Relaxed structures from a DFT study of In on Ge's site in GeTe (R3m)

They can include metastable forms and reference structures, such as a clean host or a free molecule. Learned potentials proposed many of the starting structures, and made any amorphous part.

A periodic cell (Ge24InTe25, charge -1), relaxed in r2SCAN+rVV10:
50
Lattice="0 0 -10.8076 10.4285 6.0209 -3.6025 0 -12.0418 -3.6025" pbc="T T T"
Ge 8.32 -4.82 -14.486
Ge 10.402 -1.241 -14.492
Te 6.271 -6.004 -12.951
Te 4.183 -2.393 -12.966
Te 8.354 -2.394 -12.951
Te 0.026 -9.552 -12.855
Te 2.113 -5.983 -12.944
Te 6.258 1.204 -12.941
Te 8.268 4.769 -12.843
Ge 4.158 -7.238 -10.878
Ge 6.243 -3.633 -10.894
Ge 10.407 -3.615 -10.901
Ge 8.335 -0.017 -10.871
Ge 6.28 3.622 -10.916
Ge 10.414 3.591 -10.884
Ge 2.073 -3.622 -10.826
Ge 4.16 -0.023 -10.804
Te 2.109 -8.409 -9.353
Te 4.202 -4.821 -9.352
Te 8.347 -4.79 -9.391
Te 0.024 -4.798 -9.328
Te 2.177 -1.231 -9.25
Te 6.308 -1.201 -9.338
Te 4.167 2.402 -9.321
Te 8.367 2.407 -9.348
Ge 2.059 -6.04 -7.279
Ge 4.133 -2.419 -7.289
Ge 2.082 1.199 -7.293
Ge 6.246 1.193 -7.273
Ge 10.405 1.201 -7.293
Ge 8.331 4.808 -7.293
Ge 6.226 -6.065 -7.209
Ge 8.329 -2.422 -7.222
Te 0.023 -7.227 -5.759
Te 0.021 0.009 -5.767
Te 4.207 0.003 -5.75
Te 6.3 3.635 -5.75
Te 4.174 -7.231 -5.733
Te 2.108 -3.615 -5.75
Te 6.289 -3.609 -5.721
Te 8.361 0.023 -5.749
Ge 4.151 -4.823 -3.67
Ge 2.073 -1.225 -3.697
Ge 6.227 -1.224 -3.676
Ge 4.151 2.393 -3.691
Ge 2.062 -8.435 -3.598
Ge 8.294 2.398 -3.609
Te 0.026 -2.42 -2.187
Te 2.126 1.223 -2.184
In 0.003 -0.004 -0.178

A periodic cell (Ge24InTe25, charge +1), relaxed in r2SCAN+rVV10:
50
Lattice="0 0 -10.8076 10.4285 6.0209 -3.6025 0 -12.0418 -3.6025" pbc="T T T"
Ge 8.298 -4.863 -14.443
Ge 10.396 -1.174 -14.427
Te 2.116 -6.017 -12.963
Te 0.048 -9.523 -12.93
Te 6.255 -6.016 -12.939
Te 4.195 -2.4 -12.936
Te 8.368 -2.414 -12.942
Te 6.274 1.206 -12.933
Te 8.305 4.794 -12.922
Ge 8.34 -7.223 -10.896
Ge 6.198 -3.592 -10.856
Ge 4.205 -0.008 -10.853
Ge 8.335 -0.014 -10.868
Ge 4.155 -7.261 -10.836
Ge 2.074 -3.61 -10.837
Ge 6.215 3.585 -10.812
Ge 10.363 3.595 -10.839
Te 8.353 -4.798 -9.357
Te 6.278 -1.178 -9.356
Te 2.094 -8.423 -9.3
Te 6.264 -8.423 -9.323
Te 0.021 -4.785 -9.316
Te 4.184 -4.804 -9.325
Te 2.202 -1.217 -9.329
Te 4.18 2.414 -9.316
Te 8.346 2.405 -9.331
Ge -0.001 -9.627 -7.26
Ge 10.418 1.147 -7.254
Ge 2.065 -6.016 -7.229
Ge 6.196 -6.029 -7.223
Ge 4.181 -2.456 -7.227
Ge 8.338 -2.429 -7.234
Ge 2.068 1.195 -7.189
Ge 6.223 1.206 -7.233
Te 0.021 -7.206 -5.725
Te 4.178 -7.213 -5.73
Te 2.094 -3.586 -5.74
Te 6.296 -3.612 -5.708
Te 0.003 0.001 -5.711
Te 4.184 0.001 -5.703
Te 8.367 0.001 -5.724
In 0.014 -12.03 -3.659
Ge 2.094 -8.4 -3.651
Ge 4.152 -4.82 -3.67
Ge 2.087 -1.203 -3.662
Ge 4.223 2.435 -3.705
Ge 6.25 -1.225 -3.628
Ge 8.308 2.359 -3.626
Te 0.019 -2.403 -2.154
Te 2.075 1.198 -2.135

A periodic cell (Ge24InTe25, atomic moments summing to 0.6 μB), relaxed in r2SCAN+rVV10:
50
Lattice="0 0 -10.8076 10.4285 6.0209 -3.6025 0 -12.0418 -3.6025" pbc="T T T"
Ge 8.312 -4.849 -14.472
Ge 10.396 -1.207 -14.47
Te 2.117 -6.005 -12.962
Te 6.267 -6.015 -12.96
Te 4.189 -2.402 -12.96
Te 8.364 -2.411 -12.959
Te 0.039 -9.547 -12.904
Te 6.265 1.196 -12.948
Te 8.277 4.766 -12.883
Ge 4.159 -7.258 -10.859
Ge 6.219 -3.613 -10.881
Ge 10.416 -3.621 -10.884
Ge 8.334 -0.019 -10.877
Ge 6.238 3.594 -10.871
Ge 10.386 3.589 -10.869
Ge 2.071 -3.626 -10.846
Ge 4.181 -0.023 -10.839
Te 8.346 -4.797 -9.389
Te 6.296 -1.195 -9.354
Te 8.359 2.406 -9.352
Te 2.105 -8.421 -9.337
Te 0.022 -4.799 -9.334
Te 4.195 -4.817 -9.346
Te 2.189 -1.23 -9.299
Te 4.184 2.408 -9.33
Ge 2.058 -6.031 -7.265
Ge 4.164 -2.452 -7.266
Ge 2.079 1.192 -7.256
Ge 6.232 1.195 -7.256
Ge 10.413 1.161 -7.282
Ge 8.333 4.808 -7.302
Ge 6.209 -6.06 -7.23
Ge 8.332 -2.437 -7.244
Te 2.101 -3.603 -5.757
Te 0.024 -7.222 -5.749
Te 4.173 -7.229 -5.746
Te 6.295 -3.619 -5.727
Te 0.018 0.001 -5.749
Te 4.198 -0.004 -5.738
Te 8.366 0.003 -5.746
Te 6.288 3.623 -5.745
Ge 4.153 -4.828 -3.681
Ge 2.074 -1.22 -3.684
Ge 6.238 -1.236 -3.662
Ge 4.175 2.4 -3.706
In 10.421 6.004 -3.712
Ge 2.074 -8.424 -3.64
Ge 8.295 2.371 -3.631
Te 0.022 -2.427 -2.188
Te 2.117 1.213 -2.174

A periodic cell (Ge49InTe50, charge -1), relaxed in r2SCAN+rVV10:
100
Lattice="10.4285 -6.0209 -7.205 0 12.0418 -7.205 10.4285 6.0209 7.205" pbc="T T T"
Ge 10.425 3.545 -10.812
Ge 8.338 7.153 -10.818
Ge 12.516 7.152 -10.819
Te 10.421 -1.15 -9.334
Te 8.34 2.456 -9.334
Te 12.502 2.456 -9.334
Te 6.248 6.066 -9.332
Te 10.42 6.065 -9.338
Te 14.593 6.067 -9.331
Te 4.156 9.683 -9.333
Te 8.333 9.684 -9.337
Te 12.506 9.683 -9.338
Te 16.683 9.686 -9.334
Ge 8.347 -2.435 -7.181
Ge 12.508 -2.437 -7.182
Ge 10.427 1.162 -7.203
Ge 8.338 4.761 -7.213
Ge 12.511 4.756 -7.218
Ge 2.113 8.391 -7.168
Ge 6.266 8.362 -7.2
Ge 10.427 8.375 -7.206
Ge 14.589 8.362 -7.202
Ge 18.744 8.39 -7.17
Ge 4.184 11.957 -7.173
Ge 8.355 11.971 -7.218
Ge 12.497 11.969 -7.22
Ge 16.665 11.959 -7.171
Te 10.422 -3.471 -5.679
Te 8.327 0.077 -5.724
Te 12.516 0.077 -5.726
Te 6.253 3.669 -5.729
Te 10.419 3.672 -5.731
Te 14.592 3.67 -5.735
Te 4.183 7.259 -5.716
Te 8.34 7.267 -5.727
Te 12.504 7.262 -5.73
Te 16.663 7.257 -5.718
Te 2.184 10.85 -5.654
Te 6.284 10.875 -5.717
Te 10.422 10.874 -5.729
Te 14.557 10.873 -5.715
Te 18.664 10.852 -5.658
Ge 6.252 -1.263 -3.596
Ge 10.427 -1.284 -3.627
Ge 14.6 -1.264 -3.6
Ge 4.186 2.36 -3.628
Ge 8.346 2.359 -3.582
Ge 12.511 2.358 -3.587
Ge 16.668 2.357 -3.632
Ge 2.086 5.96 -3.594
Ge 6.254 5.98 -3.58
Ge 10.428 5.979 -3.57
Ge 14.6 5.977 -3.582
Ge 18.768 5.959 -3.597
Ge 4.149 9.579 -3.627
Ge 8.333 9.573 -3.578
Ge 12.521 9.572 -3.579
Ge 16.702 9.575 -3.628
Ge 6.262 13.183 -3.593
Ge 10.427 13.177 -3.625
Ge 14.594 13.181 -3.594
Te 2.112 1.272 -2.156
Te 18.728 1.272 -2.155
Te 10.418 15.658 -2.168
Te 6.247 1.269 -2.133
Te 10.424 1.271 -2.112
Te 14.595 1.264 -2.137
Te 4.167 4.871 -2.122
Te 8.335 4.878 -2.108
Te 12.508 4.875 -2.107
Te 16.674 4.869 -2.125
Te 6.264 8.473 -2.109
Te 10.423 8.487 -2.101
Te 14.579 8.473 -2.105
Te 8.339 12.089 -2.127
Te 12.502 12.089 -2.127
Ge 6.256 3.55 0
Ge 10.424 3.539 -0.008
Ge 14.598 3.548 0.001
Ge 4.179 7.178 -0.011
Ge 8.338 7.17 -0.004
Ge 12.513 7.168 -0.001
Ge 16.673 7.174 -0.007
Ge 6.257 10.767 -0.012
Ge 10.427 10.783 0.008
Ge 14.598 10.771 -0.008
Te 8.334 2.446 1.48
Te 12.508 2.446 1.479
Te 4.17 2.46 1.481
Te 16.678 2.46 1.482
Te 6.244 6.076 1.477
Te 10.421 6.076 1.479
Te 14.599 6.072 1.482
Te 8.332 9.691 1.481
Te 12.509 9.691 1.481
Te 10.424 13.305 1.483
Ge 12.509 4.748 3.588
Ge 8.34 4.752 3.587
Ge 10.426 8.366 3.596
In 10.423 6.002 7.06

A periodic cell (Ge49InTe50, charge +1), relaxed in r2SCAN+rVV10:
100
Lattice="10.4285 -6.0209 -7.205 0 12.0418 -7.205 10.4285 6.0209 7.205" pbc="T T T"
Ge 10.434 3.577 -10.866
Ge 8.341 7.17 -10.847
Ge 12.529 7.172 -10.85
Te 10.429 -1.134 -9.383
Te 8.338 2.474 -9.392
Te 12.519 2.475 -9.394
Te 6.25 6.068 -9.369
Te 10.431 6.08 -9.373
Te 14.609 6.07 -9.371
Te 4.177 9.696 -9.378
Te 8.343 9.689 -9.366
Te 12.517 9.688 -9.366
Te 16.682 9.694 -9.379
Ge 10.438 1.147 -7.267
Ge 8.351 4.762 -7.257
Ge 12.517 4.763 -7.252
Ge 6.266 8.383 -7.259
Ge 14.603 8.378 -7.257
Ge 4.218 11.996 -7.254
Ge 16.643 11.996 -7.253
Ge 10.433 8.353 -7.242
Ge 8.358 11.991 -7.233
Ge 12.517 11.991 -7.235
Te 10.427 -3.459 -5.769
Te 8.347 0.056 -5.787
Te 12.518 0.054 -5.785
Te 6.247 3.662 -5.774
Te 10.43 3.662 -5.786
Te 14.616 3.662 -5.768
Te 4.168 7.289 -5.783
Te 8.334 7.267 -5.773
Te 12.523 7.268 -5.769
Te 16.692 7.284 -5.786
Te 2.161 10.858 -5.753
Te 6.258 10.892 -5.765
Te 14.6 10.889 -5.766
Te 18.69 10.858 -5.751
Te 10.433 10.883 -5.75
Ge 2.088 5.981 -3.65
Ge 10.436 13.145 -3.663
Ge 6.272 -1.261 -3.64
Ge 14.6 -1.261 -3.639
Ge 10.436 -1.196 -3.593
Ge 4.235 2.375 -3.645
Ge 8.358 2.376 -3.626
Ge 12.51 2.377 -3.626
Ge 16.625 2.379 -3.646
Ge 6.275 5.975 -3.62
Ge 10.433 5.977 -3.649
Ge 14.595 5.98 -3.618
Ge 18.782 5.982 -3.649
Ge 4.217 9.585 -3.626
Ge 8.358 9.576 -3.631
Ge 12.515 9.576 -3.628
Ge 16.655 9.581 -3.622
Ge 6.267 13.2 -3.644
Ge 14.605 13.202 -3.648
Te 2.048 1.244 -2.18
Te 18.811 1.241 -2.172
Te 6.27 1.266 -2.156
Te 14.588 1.27 -2.16
Te 4.171 4.871 -2.169
Te 8.35 4.869 -2.17
Te 12.509 4.87 -2.172
Te 16.686 4.869 -2.171
Te 10.429 8.474 -2.156
Te 8.342 12.091 -2.171
Te 12.519 12.092 -2.172
Te 10.427 15.734 -2.191
Te 10.43 1.292 -2.142
Te 6.27 8.467 -2.141
Te 14.591 8.468 -2.138
Ge 10.436 10.789 -0.05
Ge 2.115 3.609 -0.039
Ge 6.259 3.572 -0.036
Ge 10.435 3.567 -0.012
Ge 14.614 3.569 -0.038
Ge 18.753 3.609 -0.041
Ge 4.184 7.191 -0.041
Ge 8.347 7.182 -0.023
Ge 12.524 7.178 -0.021
Ge 16.69 7.194 -0.041
Ge 6.275 10.783 -0.032
Ge 14.597 10.785 -0.031
Ge 8.342 14.392 -0.043
Ge 12.524 14.394 -0.044
Te 4.179 2.478 1.442
Te 8.338 2.471 1.44
Te 12.522 2.468 1.438
Te 16.681 2.478 1.439
Te 6.252 6.088 1.444
Te 14.609 6.085 1.445
Te 8.361 9.687 1.441
Te 12.501 9.685 1.443
Te 10.427 13.302 1.438
Te 10.428 6.08 1.451
Ge 8.341 4.767 3.538
Ge 12.53 4.765 3.536
Ge 10.433 8.388 3.529
In 10.424 6.026 7.164

A periodic cell (Ge49InTe50, atomic moments summing to 0.6 μB), relaxed in r2SCAN+rVV10:
100
Lattice="10.4285 -6.0209 -7.205 0 12.0418 -7.205 10.4285 6.0209 7.205" pbc="T T T"
Ge 10.429 3.564 -10.841
Ge 8.336 7.159 -10.834
Ge 12.522 7.16 -10.836
Te 10.423 -1.146 -9.357
Te 8.335 2.466 -9.367
Te 12.509 2.467 -9.367
Te 6.246 6.065 -9.35
Te 10.424 6.075 -9.36
Te 14.602 6.067 -9.352
Te 4.166 9.684 -9.36
Te 8.339 9.683 -9.357
Te 12.51 9.681 -9.356
Te 16.68 9.684 -9.361
Ge 10.427 1.154 -7.235
Ge 8.348 4.762 -7.238
Ge 12.51 4.762 -7.237
Ge 6.266 8.369 -7.231
Ge 10.428 8.367 -7.226
Ge 14.591 8.369 -7.23
Ge 4.203 11.974 -7.217
Ge 8.354 11.977 -7.228
Ge 12.505 11.978 -7.229
Ge 16.655 11.973 -7.216
Te 8.332 0.068 -5.753
Te 12.515 0.062 -5.757
Te 6.254 3.664 -5.756
Te 10.425 3.665 -5.759
Te 14.597 3.664 -5.756
Te 4.175 7.27 -5.753
Te 8.339 7.266 -5.751
Te 12.508 7.267 -5.75
Te 16.675 7.27 -5.756
Te 10.422 -3.465 -5.721
Te 2.172 10.847 -5.709
Te 18.678 10.848 -5.71
Te 6.269 10.879 -5.745
Te 10.426 10.878 -5.739
Te 14.581 10.879 -5.745
Ge 6.262 -1.261 -3.619
Ge 14.596 -1.261 -3.62
Ge 10.431 -1.233 -3.607
Ge 4.203 2.363 -3.636
Ge 8.348 2.364 -3.608
Ge 12.511 2.363 -3.609
Ge 16.656 2.363 -3.636
Ge 2.085 5.969 -3.621
Ge 6.262 5.973 -3.604
Ge 10.428 5.972 -3.613
Ge 14.596 5.975 -3.606
Ge 18.772 5.97 -3.624
Ge 4.189 9.576 -3.619
Ge 8.343 9.575 -3.604
Ge 12.514 9.574 -3.607
Ge 16.669 9.577 -3.622
Ge 6.262 13.186 -3.623
Ge 10.428 13.164 -3.643
Ge 14.598 13.186 -3.623
Te 2.078 1.256 -2.164
Te 18.766 1.254 -2.161
Te 16.679 4.868 -2.151
Te 8.339 12.091 -2.15
Te 12.509 12.09 -2.153
Te 10.424 15.698 -2.181
Te 6.26 1.268 -2.146
Te 10.424 1.276 -2.131
Te 14.591 1.267 -2.147
Te 4.168 4.868 -2.15
Te 8.339 4.868 -2.145
Te 12.511 4.869 -2.146
Te 6.264 8.465 -2.124
Te 10.424 8.475 -2.135
Te 14.582 8.47 -2.125
Ge 2.093 3.592 -0.008
Ge 6.252 3.559 -0.022
Ge 10.43 3.55 -0.011
Ge 14.606 3.559 -0.023
Ge 18.762 3.596 -0.006
Ge 4.174 7.182 -0.028
Ge 8.341 7.167 -0.013
Ge 12.517 7.169 -0.013
Ge 16.683 7.185 -0.028
Ge 6.261 10.776 -0.021
Ge 10.43 10.786 -0.021
Ge 14.597 10.776 -0.019
Ge 8.326 14.395 -0.008
Ge 12.534 14.395 -0.008
Te 4.172 2.464 1.46
Te 8.332 2.456 1.456
Te 12.517 2.455 1.457
Te 16.677 2.464 1.458
Te 6.242 6.079 1.461
Te 10.425 6.074 1.464
Te 14.606 6.079 1.459
Te 8.345 9.682 1.459
Te 12.503 9.681 1.462
Te 10.424 13.303 1.459
Ge 8.337 4.76 3.56
Ge 12.521 4.76 3.56
Ge 10.427 8.377 3.564
In 10.426 6.003 7.135

A periodic cell (Ge49InTe50, charge -1), relaxed in r2SCAN+rVV10:
100
Lattice="10.4285 -6.0209 -7.205 0 12.0418 -7.205 10.4285 6.0209 7.205" pbc="T T T"
Ge 10.423 3.602 -10.805
Ge 8.338 7.213 -10.806
Ge 12.512 7.214 -10.806
Te 10.423 -1.212 -9.337
Te 8.337 2.404 -9.339
Te 12.512 2.404 -9.339
Te 6.25 6.018 -9.339
Te 10.424 6.013 -9.342
Te 14.599 6.016 -9.34
Te 4.164 9.631 -9.338
Te 8.337 9.629 -9.342
Te 12.509 9.63 -9.343
Te 16.686 9.632 -9.339
Ge 8.352 -2.386 -7.165
Ge 12.499 -2.385 -7.165
Ge 10.425 1.216 -7.194
Ge 8.341 4.814 -7.204
Ge 12.51 4.813 -7.204
Ge 16.674 4.804 -7.206
Ge 2.108 8.427 -7.164
Ge 6.263 8.416 -7.194
Ge 10.425 8.419 -7.205
Ge 14.584 8.417 -7.197
Ge 18.74 8.426 -7.165
Ge 4.179 12.014 -7.165
Ge 8.351 12.028 -7.209
Ge 12.494 12.03 -7.21
Ge 16.668 12.015 -7.166
Te 10.426 -3.509 -5.664
Te 8.33 0.031 -5.726
Te 12.517 0.032 -5.723
Te 6.26 3.618 -5.74
Te 10.425 3.62 -5.735
Te 14.59 3.615 -5.739
Te 4.19 7.205 -5.723
Te 8.347 7.219 -5.736
Te 12.505 7.218 -5.737
Te 16.658 7.206 -5.724
Te 2.171 10.785 -5.664
Te 6.283 10.823 -5.724
Te 10.424 10.822 -5.741
Te 14.565 10.823 -5.726
Te 18.676 10.785 -5.665
Ge 6.252 -1.207 -3.592
Ge 10.421 -1.232 -3.627
Ge 14.596 -1.206 -3.591
Ge 4.18 2.412 -3.625
Ge 8.345 2.405 -3.58
Ge 12.501 2.406 -3.579
Ge 16.669 2.411 -3.623
Ge 2.083 6.013 -3.588
Ge 6.254 6.027 -3.578
Ge 10.423 6.024 -3.576
Ge 14.591 6.025 -3.577
Ge 18.763 6.013 -3.589
Ge 4.152 9.637 -3.621
Ge 8.33 9.628 -3.579
Ge 12.514 9.628 -3.577
Ge 16.696 9.638 -3.62
Ge 6.254 13.242 -3.593
Ge 10.423 13.226 -3.626
Ge 14.591 13.24 -3.59
Te 2.11 1.221 -2.163
Te 18.74 1.22 -2.163
Te 10.424 15.616 -2.163
Te 6.256 1.207 -2.132
Te 10.423 1.217 -2.118
Te 14.592 1.208 -2.133
Te 4.175 4.814 -2.132
Te 8.34 4.815 -2.115
Te 12.505 4.817 -2.114
Te 16.673 4.814 -2.131
Te 6.266 8.42 -2.112
Te 10.423 8.429 -2.115
Te 14.582 8.421 -2.113
Te 8.34 12.037 -2.135
Te 12.505 12.037 -2.131
Ge 6.253 3.606 0.011
Ge 10.424 3.594 -0.007
Ge 14.597 3.606 0.01
Ge 4.173 7.233 -0.001
Ge 8.336 7.221 0.001
Ge 12.513 7.224 0.001
Ge 16.673 7.235 -0.002
Ge 10.423 10.837 0.016
Ge 14.601 10.824 0
Te 4.167 2.406 1.478
Te 8.342 2.396 1.468
Te 12.507 2.396 1.468
Te 16.683 2.406 1.479
Te 6.249 6.023 1.471
Te 10.425 6.009 1.467
Te 14.6 6.023 1.47
Te 8.33 9.637 1.473
Te 12.516 9.638 1.473
Te 10.424 13.25 1.481
Ge 8.339 4.812 3.59
Ge 12.51 4.81 3.592
Ge 10.424 8.427 3.587
In 10.424 6.014 7.058

A periodic cell (Ge24InTe25, net moment 1 μB), relaxed in HSE06:
50
Lattice="0 0 -10.8076 10.4285 6.0209 -3.6025 0 -12.0418 -3.6025" pbc="T T T"
Ge 8.311 -4.85 -14.47
Ge 10.401 -1.211 -14.463
Te 2.116 -6.009 -12.967
Te 6.265 -6.017 -12.966
Te 4.191 -2.405 -12.962
Te 8.361 -2.412 -12.968
Te 6.265 1.194 -12.956
Te 0.036 -9.539 -12.915
Te 8.276 4.768 -12.911
Ge 4.16 -7.255 -10.851
Ge 6.226 -3.62 -10.872
Ge 10.419 -3.619 -10.888
Ge 8.336 -0.021 -10.873
Ge 6.237 3.593 -10.863
Ge 10.389 3.59 -10.868
Ge 2.075 -3.629 -10.837
Ge 4.183 -0.021 -10.836
Te 4.192 -4.814 -9.352
Te 8.368 -4.808 -9.39
Te 6.293 -1.197 -9.363
Te 8.357 2.402 -9.362
Te 2.108 -8.42 -9.347
Te 0.02 -4.801 -9.339
Te 2.194 -1.234 -9.313
Te 4.179 2.405 -9.333
Ge 2.059 -6.034 -7.258
Ge 4.16 -2.443 -7.258
Ge 10.413 1.167 -7.27
Ge 8.328 4.801 -7.294
Ge 6.21 -6.057 -7.225
Ge 8.334 -2.426 -7.235
Ge 2.077 1.191 -7.246
Ge 6.234 1.197 -7.249
Te 0.02 -7.221 -5.757
Te 4.175 -7.227 -5.751
Te 2.099 -3.607 -5.764
Te 0.013 -0.002 -5.754
Te 8.364 0.002 -5.75
Te 6.282 3.619 -5.751
Te 6.289 -3.617 -5.735
Te 4.198 0.001 -5.745
Ge 4.155 -4.824 -3.668
Ge 2.083 -1.222 -3.684
Ge 6.238 -1.233 -3.655
Ge 4.168 2.397 -3.687
In 10.423 6.008 -3.698
Ge 2.078 -8.423 -3.632
Ge 8.295 2.37 -3.623
Te 0.026 -2.402 -2.186
Te 2.096 1.201 -2.179

A periodic cell (Ge24InTe25, charge -1), relaxed in HSE06:
50
Lattice="0 0 -10.8076 10.4285 6.0209 -3.6025 0 -12.0418 -3.6025" pbc="T T T"
Ge 8.322 -4.825 -14.476
Ge 10.405 -1.235 -14.481
Ge 2.065 -8.433 -14.399
Te 6.271 -6.004 -12.959
Te 4.183 -2.396 -12.973
Te 8.354 -2.4 -12.96
Te 2.113 -5.988 -12.947
Te 6.256 1.206 -12.949
Te 0.023 -9.531 -12.849
Te 8.242 4.754 -12.838
Ge 4.159 -7.234 -10.866
Ge 6.236 -3.627 -10.893
Ge 10.408 -3.621 -10.886
Ge 8.334 -0.019 -10.866
Ge 6.274 3.619 -10.903
Ge 10.412 3.592 -10.875
Ge 2.076 -3.627 -10.821
Ge 4.164 -0.02 -10.795
Te 2.109 -8.409 -9.358
Te 4.203 -4.819 -9.358
Te 8.326 -4.784 -9.413
Te 8.368 2.408 -9.355
Te 0.021 -4.792 -9.329
Te 6.306 -1.205 -9.344
Te 4.168 2.405 -9.324
Te 2.187 -1.24 -9.248
Ge 2.057 -6.036 -7.272
Ge 4.137 -2.42 -7.278
Ge 2.083 1.2 -7.288
Ge 6.246 1.194 -7.262
Ge 10.409 1.187 -7.292
Ge 8.332 4.809 -7.281
Ge 6.228 -6.063 -7.208
Ge 8.331 -2.419 -7.22
Te 0.02 -7.226 -5.77
Te 2.102 -3.61 -5.756
Te 0.023 0.008 -5.769
Te 4.203 0.003 -5.759
Te 8.361 0.02 -5.756
Te 6.296 3.633 -5.761
Te 4.174 -7.233 -5.744
Te 6.295 -3.611 -5.724
In 10.427 6.018 -3.785
Ge 4.151 -4.82 -3.663
Ge 2.073 -1.222 -3.682
Ge 6.229 -1.224 -3.67
Ge 4.167 2.4 -3.695
Ge 8.293 2.397 -3.607
Te 0.023 -2.444 -2.208
Te 2.154 1.239 -2.203

A periodic cell (Ge24InTe25, charge +1), relaxed in HSE06:
50
Lattice="0 0 -10.8076 10.4285 6.0209 -3.6025 0 -12.0418 -3.6025" pbc="T T T"
Ge 8.297 -4.86 -14.439
Ge 10.399 -1.182 -14.424
Te 2.115 -6.018 -12.965
Te 8.307 4.796 -12.951
Te 0.043 -9.531 -12.948
Te 6.253 -6.019 -12.943
Te 4.197 -2.403 -12.935
Te 8.362 -2.411 -12.949
Te 6.274 1.202 -12.941
Ge 10.426 -3.604 -10.868
Ge 4.204 -0.006 -10.851
Ge 8.336 -0.012 -10.858
Ge 4.158 -7.257 -10.823
Ge 2.077 -3.618 -10.83
Ge 6.206 -3.599 -10.847
Ge 6.22 3.59 -10.817
Ge 10.369 3.595 -10.836
Te 8.388 -4.814 -9.356
Te 6.275 -1.181 -9.362
Te 2.098 -8.42 -9.308
Te 0.017 -4.792 -9.323
Te 4.182 -4.797 -9.33
Te 2.196 -1.218 -9.347
Te 4.186 2.417 -9.32
Te 8.343 2.406 -9.34
Te 10.427 6.019 -9.318
Ge 8.336 4.814 -7.283
Ge 2.063 -6.017 -7.225
Ge 6.197 -6.03 -7.22
Ge 4.176 -2.447 -7.22
Ge 8.335 -2.416 -7.228
Ge 2.075 1.197 -7.185
Ge 6.224 1.207 -7.221
Ge 10.415 1.154 -7.244
Te 0.018 -7.204 -5.731
Te 4.177 -7.21 -5.736
Te 2.093 -3.593 -5.745
Te 6.287 -3.609 -5.721
Te 4.186 0.005 -5.706
Te 8.366 -0.001 -5.727
Te 6.259 3.614 -5.722
Ge 4.157 -4.816 -3.655
Ge 2.091 -1.21 -3.663
Ge 4.22 2.435 -3.684
Ge 2.096 -8.4 -3.645
Ge 6.248 -1.227 -3.623
Ge 8.306 2.359 -3.619
Te 0.024 -2.369 -2.151
Te 2.049 1.183 -2.142
In 0.018 0.011 -0.038

A periodic cell (Ge24InTe25, net moment 1 μB), relaxed in DD-RSH-CAM:
50
Lattice="0 0 -10.8076 10.4285 6.0209 -3.6025 0 -12.0418 -3.6025" pbc="T T T"
Ge 8.309 -4.849 -14.476
Ge 10.397 -1.206 -14.479
Te 2.116 -6.003 -12.955
Te 6.263 -6.018 -12.952
Te 4.188 -2.402 -12.951
Te 8.365 -2.411 -12.952
Te 0.039 -9.55 -12.899
Te 6.261 1.193 -12.942
Te 8.273 4.766 -12.878
Ge 4.161 -7.254 -10.864
Ge 2.071 -3.624 -10.852
Ge 6.219 -3.613 -10.889
Ge 10.419 -3.621 -10.894
Ge 8.336 -0.019 -10.885
Ge 6.237 3.596 -10.878
Ge 10.388 3.59 -10.874
Ge 4.181 -0.021 -10.848
Te 8.345 -4.795 -9.384
Te 6.294 -1.196 -9.352
Te 2.104 -8.42 -9.333
Te 0.021 -4.801 -9.327
Te 4.192 -4.814 -9.338
Te 2.19 -1.23 -9.294
Te 4.183 2.406 -9.323
Te 8.354 2.405 -9.348
Ge 2.058 -6.031 -7.271
Ge 4.165 -2.448 -7.272
Ge 2.082 1.191 -7.261
Ge 6.234 1.195 -7.262
Ge 10.411 1.157 -7.288
Ge 8.336 4.807 -7.308
Ge 6.207 -6.058 -7.237
Ge 8.333 -2.43 -7.249
Te 0.022 -7.225 -5.742
Te 4.171 -7.23 -5.738
Te 2.102 -3.606 -5.749
Te 6.292 -3.618 -5.723
Te 0.015 0.002 -5.743
Te 4.198 -0.004 -5.73
Te 8.361 0.004 -5.735
Te 6.288 3.621 -5.739
Ge 4.156 -4.825 -3.683
Ge 2.078 -1.22 -3.691
Ge 6.241 -1.237 -3.667
Ge 4.177 2.403 -3.713
In 10.424 6.003 -3.722
Ge 2.079 -8.422 -3.643
Ge 8.296 2.369 -3.635
Te 0.025 -2.432 -2.183
Te 2.116 1.212 -2.17

A periodic cell (Ge24InTe25, charge -1), relaxed in DD-RSH-CAM:
50
Lattice="0 0 -10.8076 10.4285 6.0209 -3.6025 0 -12.0418 -3.6025" pbc="T T T"
Ge 8.32 -4.824 -14.488
Ge 10.404 -1.233 -14.494
Te 4.184 -2.395 -12.958
Te 2.113 -5.988 -12.933
Te 6.269 -6.006 -12.941
Te 8.354 -2.398 -12.945
Te 6.256 1.207 -12.933
Te 0.022 -9.54 -12.836
Te 8.25 4.759 -12.826
Ge 4.159 -7.234 -10.88
Ge 6.234 -3.626 -10.908
Ge 10.408 -3.62 -10.9
Ge 8.333 -0.018 -10.88
Ge 6.274 3.619 -10.918
Ge 10.412 3.59 -10.886
Ge 2.074 -3.626 -10.838
Ge 4.163 -0.021 -10.811
Te 8.324 -4.782 -9.399
Te 2.108 -8.408 -9.343
Te 0.021 -4.793 -9.316
Te 4.201 -4.818 -9.344
Te 6.305 -1.204 -9.33
Te 4.169 2.406 -9.311
Te 8.366 2.407 -9.338
Te 2.179 -1.236 -9.235
Ge 2.058 -6.037 -7.286
Ge 4.138 -2.422 -7.291
Ge 2.086 1.202 -7.3
Ge 6.246 1.194 -7.277
Ge 10.409 1.185 -7.307
Ge 8.334 4.809 -7.295
Ge 6.225 -6.062 -7.224
Ge 8.33 -2.42 -7.237
Te 0.021 -7.226 -5.756
Te 0.024 0.008 -5.755
Te 4.175 -7.234 -5.729
Te 2.103 -3.612 -5.741
Te 6.293 -3.611 -5.712
Te 4.204 0.002 -5.743
Te 8.361 0.018 -5.742
Te 6.298 3.634 -5.747
Ge 4.151 -4.821 -3.676
Ge 2.073 -1.223 -3.696
Ge 6.229 -1.223 -3.684
Ge 4.169 2.402 -3.712
Ge 2.064 -8.433 -3.608
Ge 8.293 2.395 -3.624
Te 0.024 -2.447 -2.195
Te 2.158 1.242 -2.191
In 0 -0.002 -0.189
